Relaxed structures: In2Ga5PSb6

Hydrostatic pressure was applied to In2Ga5PSb6. The atoms and the lattice relaxed at each pressure.

In2Ga5PSb6 (R3m), relaxed in optPBE-vdW (VASP):
{"group": "R3m", "cell": {"a": 4.433, "c": 76.204}, "sites": [["Ga", "3a", 0, 0, 0.148], ["Ga", "3a", 0, 0, 0.2821], ["Ga", "3a", 0, 0, 0.5684], ["Ga", "3a", 0, 0, 0.8618], ["Ga", "3a", 0, 0, 0.9959], ["In", "3a", 0, 0, 0.4311], ["In", "3a", 0, 0, 0.7119], ["P", "3a", 0, 0, 0.5368], ["Sb", "3a", 0, 0, 0.1126], ["Sb", "3a", 0, 0, 0.2468], ["Sb", "3a", 0, 0, 0.3936], ["Sb", "3a", 0, 0, 0.6744], ["Sb", "3a", 0, 0, 0.8261], ["Sb", "3a", 0, 0, 0.9605]]}

In2Ga5PSb6 (R3m), at 0.5 GPa, relaxed in r2SCAN (VASP):
{"group": "R3m", "cell": {"a": 4.343, "c": 74.789}, "sites": [["Ga", "3a", 0, 0, 0.0041], ["Ga", "3a", 0, 0, 0.1383], ["Ga", "3a", 0, 0, 0.4316], ["Ga", "3a", 0, 0, 0.7179], ["Ga", "3a", 0, 0, 0.852], ["In", "3a", 0, 0, 0.2881], ["In", "3a", 0, 0, 0.569], ["P", "3a", 0, 0, 0.4632], ["Sb", "3a", 0, 0, 0.0395], ["Sb", "3a", 0, 0, 0.1738], ["Sb", "3a", 0, 0, 0.3257], ["Sb", "3a", 0, 0, 0.6064], ["Sb", "3a", 0, 0, 0.7532], ["Sb", "3a", 0, 0, 0.8873]]}

In2Ga5PSb6 (R3m), at 0.5 GPa, relaxed in PBEsol (VASP):
{"group": "R3m", "cell": {"a": 4.325, "c": 74.461}, "sites": [["Ga", "3a", 0, 0, 0.148], ["Ga", "3a", 0, 0, 0.2821], ["Ga", "3a", 0, 0, 0.5683], ["Ga", "3a", 0, 0, 0.8619], ["Ga", "3a", 0, 0, 0.9959], ["In", "3a", 0, 0, 0.431], ["In", "3a", 0, 0, 0.7119], ["P", "3a", 0, 0, 0.5367], ["Sb", "3a", 0, 0, 0.1127], ["Sb", "3a", 0, 0, 0.2468], ["Sb", "3a", 0, 0, 0.3936], ["Sb", "3a", 0, 0, 0.6743], ["Sb", "3a", 0, 0, 0.8262], ["Sb", "3a", 0, 0, 0.9605]]}

In2Ga5PSb6 (R3m), at 0.5 GPa, relaxed in optPBE-vdW (VASP):
{"group": "R3m", "cell": {"a": 4.415, "c": 75.937}, "sites": [["Ga", "3a", 0, 0, 0.0041], ["Ga", "3a", 0, 0, 0.1382], ["Ga", "3a", 0, 0, 0.4316], ["Ga", "3a", 0, 0, 0.7179], ["Ga", "3a", 0, 0, 0.852], ["In", "3a", 0, 0, 0.2881], ["In", "3a", 0, 0, 0.569], ["P", "3a", 0, 0, 0.4632], ["Sb", "3a", 0, 0, 0.0395], ["Sb", "3a", 0, 0, 0.1738], ["Sb", "3a", 0, 0, 0.3257], ["Sb", "3a", 0, 0, 0.6064], ["Sb", "3a", 0, 0, 0.7532], ["Sb", "3a", 0, 0, 0.8874]]}

In2Ga5PSb6 (R3m), at 1 GPa, relaxed in r2SCAN (VASP):
{"group": "R3m", "cell": {"a": 4.33, "c": 74.588}, "sites": [["Ga", "3a", 0, 0, 0.0041], ["Ga", "3a", 0, 0, 0.1382], ["Ga", "3a", 0, 0, 0.4316], ["Ga", "3a", 0, 0, 0.7179], ["Ga", "3a", 0, 0, 0.852], ["In", "3a", 0, 0, 0.2881], ["In", "3a", 0, 0, 0.569], ["P", "3a", 0, 0, 0.4632], ["Sb", "3a", 0, 0, 0.0395], ["Sb", "3a", 0, 0, 0.1738], ["Sb", "3a", 0, 0, 0.3257], ["Sb", "3a", 0, 0, 0.6064], ["Sb", "3a", 0, 0, 0.7532], ["Sb", "3a", 0, 0, 0.8873]]}

In2Ga5PSb6 (R3m), at 1 GPa, relaxed in PBEsol (VASP):
{"group": "R3m", "cell": {"a": 4.311, "c": 74.255}, "sites": [["Ga", "3a", 0, 0, 0.1481], ["Ga", "3a", 0, 0, 0.2821], ["Ga", "3a", 0, 0, 0.5683], ["Ga", "3a", 0, 0, 0.8619], ["Ga", "3a", 0, 0, 0.9959], ["In", "3a", 0, 0, 0.431], ["In", "3a", 0, 0, 0.7118], ["P", "3a", 0, 0, 0.5367], ["Sb", "3a", 0, 0, 0.1127], ["Sb", "3a", 0, 0, 0.2468], ["Sb", "3a", 0, 0, 0.3937], ["Sb", "3a", 0, 0, 0.6743], ["Sb", "3a", 0, 0, 0.8263], ["Sb", "3a", 0, 0, 0.9605]]}

In2Ga5PSb6 (R3m), at 1 GPa, relaxed in optPBE-vdW (VASP):
{"group": "R3m", "cell": {"a": 4.398, "c": 75.686}, "sites": [["Ga", "3a", 0, 0, 0.1481], ["Ga", "3a", 0, 0, 0.2821], ["Ga", "3a", 0, 0, 0.5684], ["Ga", "3a", 0, 0, 0.8618], ["Ga", "3a", 0, 0, 0.9959], ["In", "3a", 0, 0, 0.431], ["In", "3a", 0, 0, 0.7119], ["P", "3a", 0, 0, 0.5368], ["Sb", "3a", 0, 0, 0.1127], ["Sb", "3a", 0, 0, 0.2468], ["Sb", "3a", 0, 0, 0.3936], ["Sb", "3a", 0, 0, 0.6743], ["Sb", "3a", 0, 0, 0.8262], ["Sb", "3a", 0, 0, 0.9605]]}

In2Ga5PSb6 (R3m), at 1.5 GPa, relaxed in r2SCAN (VASP):
{"group": "R3m", "cell": {"a": 4.317, "c": 74.402}, "sites": [["Ga", "3a", 0, 0, 0.1481], ["Ga", "3a", 0, 0, 0.2821], ["Ga", "3a", 0, 0, 0.5683], ["Ga", "3a", 0, 0, 0.8618], ["Ga", "3a", 0, 0, 0.9958], ["In", "3a", 0, 0, 0.4311], ["In", "3a", 0, 0, 0.7118], ["P", "3a", 0, 0, 0.5367], ["Sb", "3a", 0, 0, 0.1128], ["Sb", "3a", 0, 0, 0.2468], ["Sb", "3a", 0, 0, 0.3937], ["Sb", "3a", 0, 0, 0.6743], ["Sb", "3a", 0, 0, 0.8263], ["Sb", "3a", 0, 0, 0.9605]]}

In2Ga5PSb6 (R3m), at 1.5 GPa, relaxed in PBEsol (VASP):
{"group": "R3m", "cell": {"a": 4.297, "c": 74.053}, "sites": [["Ga", "3a", 0, 0, 0.1481], ["Ga", "3a", 0, 0, 0.2821], ["Ga", "3a", 0, 0, 0.5683], ["Ga", "3a", 0, 0, 0.8619], ["Ga", "3a", 0, 0, 0.9959], ["In", "3a", 0, 0, 0.431], ["In", "3a", 0, 0, 0.7118], ["P", "3a", 0, 0, 0.5366], ["Sb", "3a", 0, 0, 0.1128], ["Sb", "3a", 0, 0, 0.2468], ["Sb", "3a", 0, 0, 0.3937], ["Sb", "3a", 0, 0, 0.6743], ["Sb", "3a", 0, 0, 0.8263], ["Sb", "3a", 0, 0, 0.9605]]}

In2Ga5PSb6 (R3m), at 1.5 GPa, relaxed in optPBE-vdW (VASP):
{"group": "R3m", "cell": {"a": 4.382, "c": 75.451}, "sites": [["Ga", "3a", 0, 0, 0.0041], ["Ga", "3a", 0, 0, 0.1381], ["Ga", "3a", 0, 0, 0.4316], ["Ga", "3a", 0, 0, 0.7179], ["Ga", "3a", 0, 0, 0.8519], ["In", "3a", 0, 0, 0.2882], ["In", "3a", 0, 0, 0.569], ["P", "3a", 0, 0, 0.4633], ["Sb", "3a", 0, 0, 0.0395], ["Sb", "3a", 0, 0, 0.1738], ["Sb", "3a", 0, 0, 0.3257], ["Sb", "3a", 0, 0, 0.6064], ["Sb", "3a", 0, 0, 0.7532], ["Sb", "3a", 0, 0, 0.8873]]}
